Relaxed structures: Cu3Ga3Se2Te4

The amount of Ni in Cu3Ga3Se2Te4 was varied, by putting it in place of one Cu atom (site 3 of 3) in cells of 48 and 24 atoms. In each cell the atoms and the lattice relaxed.

Cu3Ga3Se2Te4 (C2), relaxed in HSE06:
{"group": "C2", "cell": {"a": 35.578, "b": 5.948, "c": 5.919, "beta": 99.22}, "sites": [["Cu", "4c", 0.0366, 0.9955, 0.2851], ["Cu", "4c", 0.1254, 0.5106, 0.3837], ["Cu", "4c", 0.2058, 0.5151, 0.9404], ["Ga", "4c", 0.0384, 0.4935, 0.7881], ["Ga", "4c", 0.1246, 0.9917, 0.864], ["Ga", "4c", 0.2067, 0.9876, 0.4677], ["Se", "2a", 0, 0.2518, 0], ["Se", "2b", 0, 0.7368, 0.5], ["Se", "4c", 0.1651, 0.7508, 0.6634], ["Te", "4c", 0.0812, 0.7478, 0.0856], ["Te", "4c", 0.0813, 0.2459, 0.567], ["Te", "4c", 0.1662, 0.2531, 0.1645], ["Te", "4c", 0.2499, 0.2489, 0.7591]]}

Ni substituting for Cu (site 3 of 3) in Cu3Ga3Se2Te4 (C2), 8.33% Ni, spin-polarized, relaxed in HSE06:
48
Lattice="-0.9572 -5.9582 5.846 0.9675 -5.9486 -5.8346 17.7723 2.9609 -0.0035" pbc="T T T"
Ga 14.181 -3.034 -5.046
Te 6.718 -4.419 -4.859
Cu 1.996 -5.977 -4.168
Se 12.553 -4.468 -3.871
Te 15.438 -1.524 -3.309
Ga 7.874 -6.018 -3.113
Se 0.488 -7.519 -2.911
Ga 10.873 -3.064 -2.746
Te 3.302 -4.48 -2.516
Cu 13.693 -5.906 -2.237
Se 6.193 -1.475 -1.951
Se 6.208 -7.396 -1.942
Cu 16.753 -3.015 -1.661
Te 9.126 -4.478 -1.4
Ga 1.579 -8.967 -1.227
Ga 1.574 -3.006 -1.224
Te 12.032 -7.438 -0.956
Te 12.028 -1.484 -0.976
Ga 4.555 -5.985 -0.773
Te 14.981 -4.494 -0.498
Te 14.968 1.462 -0.502
Ni 7.345 -8.898 -0.425
Cu 7.378 -2.895 -0.349
Se 0.011 -10.404 0.011
Se 0.006 -4.447 0.01
Cu 10.387 -5.9 0.355
Cu 10.414 0.064 0.354
Te 2.811 -7.452 0.513
Te 2.818 -1.498 0.518
Ga 13.213 -3.048 0.781
Te 5.757 -4.441 0.982
Ga 16.213 -6.008 1.246
Ga 16.199 -0.056 1.238
Te 8.631 -7.501 1.374
Te 8.662 -1.507 1.411
Cu 1.035 -5.978 1.675
Se 11.583 -4.48 1.956
Cu 4.087 -8.861 2.265
Cu 4.103 -2.907 2.272
Te 14.463 -1.534 2.523
Ga 6.907 -6.051 2.729
Se -0.473 -7.518 2.935
Ga 9.922 -3.072 3.105
Te 2.353 -4.489 3.325
Cu 12.732 -5.905 3.594
Cu 15.782 -3.019 4.177
Te 8.178 -4.501 4.438
Ga 3.608 -5.995 5.069

Ni substituting for Cu (site 3 of 3) in Cu3Ga3Se2Te4 (C2), 8.33% Ni, spin-polarized, relaxed in PBEsol:
48
Lattice="-0.9476 -5.8448 5.7546 0.9497 -5.8458 -5.7552 17.7008 2.9195 0.0293" pbc="T T T"
Ga 14.105 -2.974 -4.961
Te 6.727 -4.25 -4.816
Cu 1.967 -5.868 -4.11
Se 12.488 -4.438 -3.805
Te 15.355 -1.489 -3.2
Ga 7.793 -5.932 -3.052
Se 0.477 -7.316 -2.876
Ga 10.815 -2.993 -2.703
Te 3.309 -4.414 -2.527
Cu 13.63 -5.786 -2.197
Se 6.196 -7.427 -1.883
Se 6.16 -1.506 -1.921
Cu 16.691 -2.947 -1.614
Te 9.064 -4.389 -1.338
Ga 1.572 -8.804 -1.212
Ga 1.582 -2.956 -1.212
Te 11.968 -7.236 -0.936
Te 11.96 -1.389 -0.939
Ga 4.57 -5.923 -0.783
Te 14.915 -4.391 -0.521
Te 14.916 1.452 -0.523
Ni 7.348 -8.678 -0.332
Cu 7.341 -2.832 -0.334
Se 0.003 -10.281 -0.002
Se 0.006 -4.429 -0.002
Cu 10.35 -5.764 0.363
Cu 10.348 0.091 0.361
Te 2.79 -7.309 0.55
Te 2.797 -1.463 0.558
Ga 13.146 -2.977 0.793
Te 5.733 -4.323 0.958
Ga 16.14 -5.885 1.241
Ga 16.139 -0.038 1.241
Te 8.606 -7.34 1.293
Te 8.629 -1.472 1.37
Cu 1.012 -5.867 1.643
Se 11.532 -4.443 1.955
Cu 4.084 -8.708 2.217
Cu 4.082 -2.864 2.233
Te 14.404 -1.489 2.549
Ga 6.887 -5.928 2.711
Se -0.471 -7.317 2.878
Ga 9.857 -3.026 3.098
Te 2.35 -4.412 3.231
Cu 12.677 -5.788 3.558
Cu 15.739 -2.947 4.136
Te 8.067 -4.36 4.483
Ga 3.614 -5.871 5.009

Ni substituting for Cu (site 3 of 3) in Cu3Ga3Se2Te4 (C2), 8.33% Ni, spin-polarized, relaxed in r2SCAN:
48
Lattice="-0.9575 -5.9145 5.8173 0.974 -5.9022 -5.8021 17.7501 2.9291 -0.0182" pbc="T T T"
Ga 14.169 -3.022 -5.035
Te 6.732 -4.333 -4.833
Cu 1.995 -5.926 -4.142
Se 12.548 -4.476 -3.863
Te 15.424 -1.518 -3.286
Ga 7.864 -5.98 -3.103
Se 0.494 -7.423 -2.894
Ga 10.862 -3.058 -2.75
Te 3.305 -4.442 -2.518
Cu 13.685 -5.874 -2.238
Se 6.219 -7.381 -1.912
Se 6.182 -1.496 -1.938
Cu 16.746 -2.996 -1.667
Te 9.112 -4.446 -1.376
Ga 1.581 -8.895 -1.213
Ga 1.58 -2.975 -1.207
Te 12.021 -7.364 -0.965
Te 12.012 -1.451 -0.991
Ga 4.556 -5.948 -0.768
Te 14.978 -4.466 -0.537
Te 14.956 1.447 -0.543
Ni 7.345 -8.834 -0.423
Cu 7.371 -2.878 -0.349
Se 0.017 -10.358 0.014
Se 0.011 -4.442 0.013
Cu 10.37 -5.875 0.337
Cu 10.401 0.057 0.335
Te 2.802 -7.389 0.543
Te 2.82 -1.476 0.556
Ga 13.194 -3.044 0.756
Te 5.751 -4.379 0.978
Ga 16.2 -5.969 1.226
Ga 16.178 -0.064 1.214
Te 8.613 -7.459 1.323
Te 8.658 -1.496 1.376
Cu 1.028 -5.928 1.672
Se 11.568 -4.498 1.93
Cu 4.082 -8.797 2.256
Cu 4.105 -2.89 2.276
Te 14.44 -1.533 2.511
Ga 6.891 -6.015 2.716
Se -0.468 -7.421 2.926
Ga 9.906 -3.071 3.075
Te 2.351 -4.453 3.293
Cu 12.72 -5.874 3.56
Cu 15.766 -3.002 4.137
Te 8.15 -4.461 4.443
Ga 3.61 -5.944 5.05

Ni substituting for Cu (site 3 of 3) in Cu3Ga3Se2Te4 (C2), 16.7% Ni, spin-polarized, relaxed in HSE06:
24
Lattice="0.9682 0.0103 -5.8314 0.0099 -5.952 0.012 -17.7986 3.0067 0.0098" pbc="T T T"
Se -16.819 -1.428 -5.805
Cu -6.415 -2.907 -5.467
Te -14.009 1.522 -5.295
Ga -3.601 -0.045 -5.052
Te -11.061 -1.398 -4.826
Ga -0.602 -3.005 -4.585
Te -8.193 1.46 -4.462
Cu -15.791 -2.961 -4.141
Se -5.229 -1.478 -3.874
Cu -12.729 0.116 -3.536
Te -2.338 -4.483 -3.3
Ga -9.904 -3.028 -3.106
Se -17.309 1.452 -2.894
Ga -6.907 -0.072 -2.745
Te -14.481 -1.466 -2.492
Cu -4.083 -2.908 -2.239
Se -11.586 1.57 -1.924
Cu -1.028 -0.017 -1.661
Te -8.639 -1.492 -1.388
Ga -16.219 0.005 -1.207
Te -5.745 -4.442 -0.963
Ga -13.229 -2.966 -0.743
Te -2.797 -1.499 -0.498
Ni -10.449 0.054 -0.425

Ni substituting for Cu (site 3 of 3) in Cu3Ga3Se2Te4 (C2), 16.7% Ni, spin-polarized, relaxed in PBEsol:
24
Lattice="0.946 -0.0021 -5.7446 0.002 -5.8314 -0.0018 -17.7252 2.9217 -0.0401" pbc="T T T"
Cu -6.427 -2.833 -5.421
Te -13.97 1.466 -5.225
Ga -3.62 -0.054 -4.986
Te -10.992 -1.329 -4.843
Ga -0.616 -2.951 -4.539
Te -8.175 1.424 -4.474
Cu -15.756 -2.932 -4.145
Se -5.244 -1.517 -3.826
Cu -12.678 0.066 -3.557
Te -2.355 -4.401 -3.232
Ga -9.904 -2.995 -3.078
Se -17.246 1.456 -2.913
Ga -6.925 -0.084 -2.707
Te -14.403 -1.487 -2.562
Cu -4.08 -2.854 -2.229
Se -11.518 1.351 -1.917
Cu -1.013 -0.02 -1.645
Te -8.708 -1.434 -1.314
Ga -16.136 -0.026 -1.251
Te -5.753 -4.293 -0.975
Ga -13.125 -2.964 -0.8
Te -2.792 -1.46 -0.557
Ni -10.376 0.093 -0.364
Se -17.715 -1.499 -0.045

Ni substituting for Cu (site 3 of 3) in Cu3Ga3Se2Te4 (C2), 16.7% Ni, spin-polarized, relaxed in r2SCAN:
24
Lattice="0.9747 0.0137 -5.7972 0.015 -5.9056 0.0163 -17.7826 2.9985 0.0304" pbc="T T T"
Se -16.79 -1.428 -5.746
Cu -6.407 -2.887 -5.439
Te -13.985 1.541 -5.201
Ga -3.597 -0.05 -5.03
Te -11.03 -1.318 -4.778
Ga -0.592 -2.977 -4.557
Te -8.189 1.454 -4.465
Cu -15.774 -2.916 -4.088
Se -5.218 -1.505 -3.852
Cu -12.705 0.128 -3.479
Te -2.331 -4.447 -3.261
Ga -9.903 -2.998 -3.074
Se -17.286 1.499 -2.851
Ga -6.904 -0.083 -2.734
Te -14.459 -1.434 -2.469
Cu -4.07 -2.889 -2.226
Se -11.563 1.534 -1.871
Cu -1.018 -0.011 -1.654
Te -8.646 -1.461 -1.337
Ga -16.196 0.029 -1.167
Te -5.738 -4.378 -0.961
Ga -13.202 -2.925 -0.711
Te -2.783 -1.482 -0.524
Ni -10.433 0.063 -0.404
